Relaxed structures: Al7NAs6

In Al7NAs6, every Al atom was replaced by B, Ga or In. Each began in the structure of Al7NAs6, and the atoms and the lattice relaxed within its symmetry.

Al7NAs6 (R3), relaxed in r2SCAN+D3(BJ)-ATM:
{"group": "R3", "cell": {"a": 10.185, "c": 9.466}, "sites": [["Al", "3a", 0, 0, 0.9586], ["Al", "9b", 0.0367, 0.1984, 0.6847], ["Al", "9b", 0.1487, 0.7185, 0.9949], ["As", "9b", 0.0534, 0.2424, 0.4288], ["As", "9b", 0.1477, 0.7215, 0.7382], ["N", "3a", 0, 0, 0.7518]]}

B7NAs6 (R3), relaxed in PBEsol:
{"group": "R3", "cell": {"a": 8.607, "c": 7.984}, "sites": [["As", "9b", 0.0533, 0.2394, 0.4265], ["As", "9b", 0.1443, 0.7201, 0.74], ["B", "3a", 0, 0, 0.9555], ["B", "9b", 0.0364, 0.1961, 0.6857], ["B", "9b", 0.1487, 0.7193, 0.9949], ["N", "3a", 0, 0, 0.7529]]}

B7NAs6 (R3), relaxed in r2SCAN+D3(BJ)-ATM:
{"group": "R3", "cell": {"a": 8.617, "c": 7.989}, "sites": [["As", "9b", 0.053, 0.239, 0.426], ["As", "9b", 0.1439, 0.7197, 0.7405], ["B", "3a", 0, 0, 0.9567], ["B", "9b", 0.0371, 0.1976, 0.685], ["B", "9b", 0.1485, 0.719, 0.9953], ["N", "3a", 0, 0, 0.753]]}

Ga7NAs6 (R3), relaxed in PBEsol:
{"group": "R3", "cell": {"a": 10.241, "c": 9.507}, "sites": [["As", "9b", 0.0532, 0.2414, 0.4276], ["As", "9b", 0.1462, 0.7205, 0.739], ["Ga", "3a", 0, 0, 0.9628], ["Ga", "9b", 0.0374, 0.2017, 0.6836], ["Ga", "9b", 0.1488, 0.7186, 0.9948], ["N", "3a", 0, 0, 0.7521]]}

Ga7NAs6 (R3), relaxed in r2SCAN+D3(BJ)-ATM:
{"group": "R3", "cell": {"a": 10.221, "c": 9.487}, "sites": [["As", "9b", 0.0531, 0.2412, 0.4271], ["As", "9b", 0.146, 0.7202, 0.7395], ["Ga", "3a", 0, 0, 0.9632], ["Ga", "9b", 0.0378, 0.2024, 0.6832], ["Ga", "9b", 0.1486, 0.7185, 0.9951], ["N", "3a", 0, 0, 0.752]]}

In7NAs6 (R3), relaxed in PBEsol:
{"group": "R3", "cell": {"a": 11.057, "c": 10.259}, "sites": [["As", "9b", 0.053, 0.2415, 0.4272], ["As", "9b", 0.1461, 0.7203, 0.7392], ["In", "3a", 0, 0, 0.967], ["In", "9b", 0.0375, 0.2045, 0.6825], ["In", "9b", 0.1487, 0.7184, 0.9947], ["N", "3a", 0, 0, 0.7522]]}

In7NAs6 (R3), relaxed in r2SCAN+D3(BJ)-ATM:
{"group": "R3", "cell": {"a": 11.057, "c": 10.259}, "sites": [["As", "9b", 0.053, 0.2415, 0.4269], ["As", "9b", 0.1462, 0.7201, 0.7395], ["In", "3a", 0, 0, 0.9672], ["In", "9b", 0.0377, 0.205, 0.6823], ["In", "9b", 0.1486, 0.7184, 0.9948], ["N", "3a", 0, 0, 0.7521]]}

Ga7NAs6 (R3), held on the lattice of Al7NAs6, relaxed in r2SCAN:
{"group": "R3", "cell": {"a": 10.221, "c": 9.498}, "sites": [["As", "9b", 0.0531, 0.2411, 0.4272], ["As", "9b", 0.146, 0.7202, 0.7396], ["Ga", "3a", 0, 0, 0.9632], ["Ga", "9b", 0.0377, 0.2024, 0.6832], ["Ga", "9b", 0.1486, 0.7185, 0.995], ["N", "3a", 0, 0, 0.752]]}

Ga7NAs6 (R3), held on the lattice of Al7NAs6, relaxed in PBEsol:
{"group": "R3", "cell": {"a": 10.21, "c": 9.492}, "sites": [["As", "9b", 0.0532, 0.2414, 0.4278], ["As", "9b", 0.1463, 0.7205, 0.739], ["Ga", "3a", 0, 0, 0.9627], ["Ga", "9b", 0.0373, 0.2017, 0.6837], ["Ga", "9b", 0.1489, 0.7187, 0.9946], ["N", "3a", 0, 0, 0.7521]]}

Ga7NAs6 (R3), held on the lattice of Al7NAs6, relaxed in r2SCAN+D3(BJ)-ATM:
{"group": "R3", "cell": {"a": 10.185, "c": 9.466}, "sites": [["As", "9b", 0.0531, 0.2412, 0.4273], ["As", "9b", 0.1461, 0.7202, 0.7395], ["Ga", "3a", 0, 0, 0.9632], ["Ga", "9b", 0.0376, 0.2024, 0.6832], ["Ga", "9b", 0.1487, 0.7185, 0.9949], ["N", "3a", 0, 0, 0.752]]}
